Relaxed structures: HfSi3O8

In HfSi3O8, every Hf atom was replaced by Ti or Sn. Each began in the structure of HfSi3O8, and the atoms and the lattice relaxed within its symmetry.

HfSi3O8 (R3m), unstable to distortion according to a learned potential, relaxed in PBEsol (VASP):
{"group": "R3m", "cell": {"a": 5.44, "c": 27.809}, "sites": [["Hf", "3a", 0, 0, 0.7465], ["O", "3a", 0, 0, 0.1913], ["O", "3a", 0, 0, 0.6762], ["O", "9b", 0.0003, 0.5001, 0.9335], ["O", "9b", 0.1764, 0.3529, 0.7782], ["Si", "3a", 0, 0, 0.1336], ["Si", "3a", 0, 0, 0.2494], ["Si", "3a", 0, 0, 0.6179]]}

TiSi3O8 (R3m), unstable to distortion according to a learned potential, relaxed in PBEsol (VASP):
{"group": "R3m", "cell": {"a": 5.38, "c": 26.951}, "sites": [["O", "3a", 0, 0, 0.1901], ["O", "3a", 0, 0, 0.6807], ["O", "9b", 0.1667, 0.3334, 0.2684], ["O", "9b", 0.1731, 0.3461, 0.775], ["Si", "3a", 0, 0, 0.1305], ["Si", "3a", 0, 0, 0.25], ["Si", "3a", 0, 0, 0.6205], ["Ti", "3a", 0, 0, 0.748]]}
